Relaxed structures: Pt4Pd6LiAu

In Pt4Pd6LiAu, every Pd atom was replaced by Ni, Zn, Rh or Ag. Each began in the structure of Pt4Pd6LiAu, and the atoms and the lattice relaxed within its symmetry.

Pt4Pd6LiAu (I4/mmm), relaxed in PBEsol:
{"group": "I4/mmm", "cell": {"a": 3.882, "c": 23.395}, "sites": [["Au", "2a", 0, 0, 0], ["Li", "2b", 0, 0, 0.5], ["Pd", "4d", 0, 0.5, 0.25], ["Pd", "8g", 0, 0.5, 0.0834], ["Pt", "4e", 0, 0, 0.1667], ["Pt", "4e", 0, 0, 0.3327]]}

Pt4Pd6LiAu (I4/mmm), relaxed in HSE12s:
{"group": "I4/mmm", "cell": {"a": 3.903, "c": 23.528}, "sites": [["Au", "2a", 0, 0, 0], ["Li", "2b", 0, 0, 0.5], ["Pd", "4d", 0, 0.5, 0.25], ["Pd", "8g", 0, 0.5, 0.0839], ["Pt", "4e", 0, 0, 0.1675], ["Pt", "4e", 0, 0, 0.3314]]}

Pt4Ni6LiAu (I4/mmm), spin-polarized, relaxed in r2SCAN (doubtful):
{"group": "I4/mmm", "cell": {"a": 3.788, "c": 21.719}, "sites": [["Au", "2a", 0, 0, 0], ["Li", "2b", 0, 0, 0.5], ["Ni", "4d", 0, 0.5, 0.25], ["Ni", "8g", 0, 0.5, 0.0844], ["Pt", "4e", 0, 0, 0.1661], ["Pt", "4e", 0, 0, 0.3329]]}

Pt4Ni6LiAu (I4/mmm), spin-polarized, relaxed in HSE12s (doubtful):
{"group": "I4/mmm", "cell": {"a": 3.885, "c": 22.227}, "sites": [["Au", "2a", 0, 0, 0], ["Li", "2b", 0, 0, 0.5], ["Ni", "4d", 0, 0.5, 0.25], ["Ni", "8g", 0, 0.5, 0.0853], ["Pt", "4e", 0, 0, 0.1686], ["Pt", "4e", 0, 0, 0.3321]]}

Pt4Zn6LiAu (I4/mmm), relaxed in r2SCAN:
{"group": "I4/mmm", "cell": {"a": 4.047, "c": 20.987}, "sites": [["Au", "2a", 0, 0, 0], ["Li", "2b", 0, 0, 0.5], ["Pt", "4e", 0, 0, 0.169], ["Pt", "4e", 0, 0, 0.3345], ["Zn", "4d", 0, 0.5, 0.25], ["Zn", "8g", 0, 0.5, 0.0863]]}

Pt4Zn6LiAu (I4/mmm), relaxed in HSE12s:
{"group": "I4/mmm", "cell": {"a": 4.076, "c": 21.022}, "sites": [["Au", "2a", 0, 0, 0], ["Li", "2b", 0, 0, 0.5], ["Pt", "4e", 0, 0, 0.1689], ["Pt", "4e", 0, 0, 0.3334], ["Zn", "4d", 0, 0.5, 0.25], ["Zn", "8g", 0, 0.5, 0.0875]]}

Pt4Rh6LiAu (I4/mmm), relaxed in r2SCAN:
{"group": "I4/mmm", "cell": {"a": 3.856, "c": 23.271}, "sites": [["Au", "2a", 0, 0, 0], ["Li", "2b", 0, 0, 0.5], ["Pt", "4e", 0, 0, 0.166], ["Pt", "4e", 0, 0, 0.3329], ["Rh", "4d", 0, 0.5, 0.25], ["Rh", "8g", 0, 0.5, 0.0844]]}

Pt4Rh6LiAu (I4/mmm), relaxed in HSE12s:
{"group": "I4/mmm", "cell": {"a": 3.835, "c": 23.096}, "sites": [["Au", "2a", 0, 0, 0], ["Li", "2b", 0, 0, 0.5], ["Pt", "4e", 0, 0, 0.1653], ["Pt", "4e", 0, 0, 0.3315], ["Rh", "4d", 0, 0.5, 0.25], ["Rh", "8g", 0, 0.5, 0.0837]]}

Pt4Ag6LiAu (I4/mmm), relaxed in r2SCAN:
{"group": "I4/mmm", "cell": {"a": 3.957, "c": 24.799}, "sites": [["Ag", "4d", 0, 0.5, 0.25], ["Ag", "8g", 0, 0.5, 0.0835], ["Au", "2a", 0, 0, 0], ["Li", "2b", 0, 0, 0.5], ["Pt", "4e", 0, 0, 0.166], ["Pt", "4e", 0, 0, 0.3333]]}

Pt4Ag6LiAu (I4/mmm), relaxed in HSE06:
{"group": "I4/mmm", "cell": {"a": 3.968, "c": 24.838}, "sites": [["Ag", "4d", 0, 0.5, 0.25], ["Ag", "8g", 0, 0.5, 0.084], ["Au", "2a", 0, 0, 0], ["Li", "2b", 0, 0, 0.5], ["Pt", "4e", 0, 0, 0.1661], ["Pt", "4e", 0, 0, 0.3332]]}

Pt4Ag6LiAu (I4/mmm), relaxed in HSE12s:
{"group": "I4/mmm", "cell": {"a": 3.969, "c": 24.893}, "sites": [["Ag", "4d", 0, 0.5, 0.25], ["Ag", "8g", 0, 0.5, 0.0842], ["Au", "2a", 0, 0, 0], ["Li", "2b", 0, 0, 0.5], ["Pt", "4e", 0, 0, 0.1662], ["Pt", "4e", 0, 0, 0.3332]]}

Pt4Ni6LiAu (I4/mmm), held on the lattice of Pt4Pd6LiAu, spin-polarized, relaxed in PBEsol:
{"group": "I4/mmm", "cell": {"a": 3.882, "c": 23.395}, "sites": [["Au", "2a", 0, 0, 0], ["Li", "2b", 0, 0, 0.5], ["Ni", "4d", 0, 0.5, 0.25], ["Ni", "8g", 0, 0.5, 0.0919], ["Pt", "4e", 0, 0, 0.1691], ["Pt", "4e", 0, 0, 0.3303]]}

Pt4Ni6LiAu (I4/mmm), held on the lattice of Pt4Pd6LiAu, spin-polarized, relaxed in r2SCAN (doubtful):
{"group": "I4/mmm", "cell": {"a": 3.909, "c": 23.592}, "sites": [["Au", "2a", 0, 0, 0], ["Li", "2b", 0, 0, 0.5], ["Ni", "4d", 0, 0.5, 0.25], ["Ni", "8g", 0, 0.5, 0.0926], ["Pt", "4e", 0, 0, 0.1689], ["Pt", "4e", 0, 0, 0.3287]]}

Pt4Ni6LiAu (I4/mmm), held on the lattice of Pt4Pd6LiAu, spin-polarized, relaxed in HSE12s (doubtful):
{"group": "I4/mmm", "cell": {"a": 3.903, "c": 23.536}, "sites": [["Au", "2a", 0, 0, 0], ["Li", "2b", 0, 0, 0.5], ["Ni", "4d", 0, 0.5, 0.25], ["Ni", "8g", 0, 0.5, 0.089], ["Pt", "4e", 0, 0, 0.1708], ["Pt", "4e", 0, 0, 0.3293]]}
